Crystal record: CsKCdO2 (C2/m)

CsKCdO2 was built from CsLiCdO2 (P-1) by replacing Li by K.

r2SCAN: meta-GGA DFT, gave the structure
HSE06: hybrid DFT, at the r2SCAN geometry
PBEsol: plane-wave DFT, relaxed for itself

Computing times, on virtual CPUs of a shared AMD EPYC server
Method | k-points | One run
r2SCAN | 7×7×3 | 96 s on 1 CPU
PBEsol | 7×7×3 | 59 s on 1 CPU
r2SCAN+D3(BJ)-ATM | 7×7×3 | 50 s on 1 CPU
HISS+SOC | 4×4×2 | 3.1 min on 4 CPUs
HSE06 | 4×4×2 | 87 s on 1 CPU
One run is the wall time to compute the 10-atom cell from scratch, at fixed geometry with those k-points, plus any analysis of its bands, orbitals and charges, which differs between methods. Semilocal runs correct the energies, forces and stresses of HSE06 for a coarse k-mesh, and a single run's time leaves them out.

An atom moved by 1.1 Å as the cell relaxed, so its bonds may not be those that it was built with. The HSE06 k-mesh is coarse, which can put its gap about 0.05 eV off.

Band gap (eV): r2SCAN gives 1.21, HSE06 gives 2.12, PBEsol gives 0.88
Formation energy (eV/atom): r2SCAN gives −1.216, PBEsol gives −1.115
Volume per atom (Å³): r2SCAN gives 23.18, PBEsol gives 22.61
Bulk modulus (GPa): PBEsol gives 35
Harmonic-mean electron mass (m_e): r2SCAN gives 0.412, HSE06 gives 0.416, PBEsol gives 0.377
Harmonic-mean hole mass (m_e): r2SCAN gives 2.57, HSE06 gives 2.17, PBEsol gives 2.46

In r2SCAN the gap is direct; the valence edge is mainly O p. The hybrid HISS+SOC in a DFT program disagrees on the band gap, giving 2.74 eV.

At 0 K, r2SCAN finds no imaginary vibration at the zone centre.

data_CsKCdO2
_symmetry_space_group_name_H-M 'C2/m'
_symmetry_Int_Tables_number 12
_cell_length_a 13.646
_cell_length_b 3.755
_cell_length_c 9.628
_cell_angle_alpha 90
_cell_angle_beta 110.01
_cell_angle_gamma 90
loop_
_atom_site_label
_atom_site_fract_x
_atom_site_fract_y
_atom_site_fract_z
K1 0.3437 0 0.4699
O1 0.3897 0 0.213
O2 0.1376 0 0.3344
Cd1 0.0243 0 0.751
Cs1 0.6877 0 0.135